Relaxed structures: SrYCoO4

In SrYCoO4, one Sr atom in 5 was replaced by Ca or Ba. All runs used one cell of 35 atoms, in which the atoms and the lattice relaxed.

SrYCoO4 (I4mm), relaxed in r2SCAN:
{"group": "I4mm", "cell": {"a": 3.724, "c": 11.932}, "sites": [["Co", "2a", 0, 0, 0.0047], ["O", "2a", 0, 0, 0.173], ["O", "2a", 0, 0, 0.8416], ["O", "4b", 0, 0.5, 0.4872], ["Sr", "2a", 0, 0, 0.6432], ["Y", "2a", 0, 0, 0.3633]]}

Ca substituting for Sr in SrYCoO4 (I4mm), 1 in 5, relaxed in PBEsol:
{"group": "I4", "cell": {"a": 8.247, "c": 11.816}, "sites": [["Ca", "2a", 0, 0, 0.5573], ["Co", "2a", 0, 0, 0.1935], ["Co", "8c", 0.0997, 0.6998, 0.6916], ["O", "2a", 0, 0, 0.0287], ["O", "2a", 0, 0, 0.3652], ["O", "4b", 0, 0.5, 0.2166], ["O", "8c", 0.0981, 0.201, 0.2154], ["O", "8c", 0.0988, 0.7024, 0.5268], ["O", "8c", 0.0989, 0.1977, 0.7098], ["O", "8c", 0.0995, 0.7054, 0.8585], ["Sr", "8c", 0.1009, 0.6999, 0.0569], ["Y", "2a", 0, 0, 0.8356], ["Y", "8c", 0.1038, 0.7016, 0.3377]]}

Ca substituting for Sr in SrYCoO4 (I4mm), 1 in 5, relaxed in r2SCAN:
{"group": "I4", "cell": {"a": 8.312, "c": 11.864}, "sites": [["Ca", "2a", 0, 0, 0.1581], ["Co", "2a", 0, 0, 0.7985], ["Co", "8c", 0.0995, 0.6993, 0.2943], ["O", "2a", 0, 0, 0.6304], ["O", "2a", 0, 0, 0.9661], ["O", "4b", 0, 0.5, 0.3188], ["O", "8c", 0.0966, 0.202, 0.816], ["O", "8c", 0.0984, 0.7125, 0.458], ["O", "8c", 0.0989, 0.1974, 0.3041], ["O", "8c", 0.0995, 0.698, 0.1265], ["Sr", "8c", 0.1003, 0.7009, 0.657], ["Y", "2a", 0, 0, 0.4344], ["Y", "8c", 0.1082, 0.7015, 0.9378]]}

Ba substituting for Sr in SrYCoO4 (I4mm), 1 in 5, relaxed in PBEsol:
{"group": "I4", "cell": {"a": 8.302, "c": 11.925}, "sites": [["Ba", "2a", 0, 0, 0.1548], ["Co", "2a", 0, 0, 0.7911], ["Co", "8c", 0.1006, 0.6996, 0.2935], ["O", "2a", 0, 0, 0.6248], ["O", "2a", 0, 0, 0.9524], ["O", "4b", 0, 0.5, 0.3133], ["O", "8c", 0.1011, 0.1991, 0.8136], ["O", "8c", 0.1011, 0.6963, 0.4584], ["O", "8c", 0.1012, 0.2028, 0.3179], ["O", "8c", 0.1025, 0.6933, 0.1269], ["Sr", "8c", 0.0992, 0.7005, 0.6566], ["Y", "2a", 0, 0, 0.4375], ["Y", "8c", 0.0975, 0.698, 0.9363]]}

Ba substituting for Sr in SrYCoO4 (I4mm), 1 in 5, relaxed in r2SCAN:
{"group": "I4", "cell": {"a": 8.361, "c": 12.005}, "sites": [["Ba", "2a", 0, 0, 0.1545], ["Co", "2a", 0, 0, 0.7938], ["Co", "8c", 0.1006, 0.6993, 0.2966], ["O", "2a", 0, 0, 0.6245], ["O", "2a", 0, 0, 0.9522], ["O", "4b", 0, 0.5, 0.3119], ["O", "8c", 0.1004, 0.1995, 0.812], ["O", "8c", 0.1012, 0.6956, 0.4584], ["O", "8c", 0.1013, 0.2028, 0.317], ["O", "8c", 0.1024, 0.6935, 0.1268], ["Sr", "8c", 0.0991, 0.7004, 0.6566], ["Y", "2a", 0, 0, 0.4374], ["Y", "8c", 0.0976, 0.698, 0.936]]}
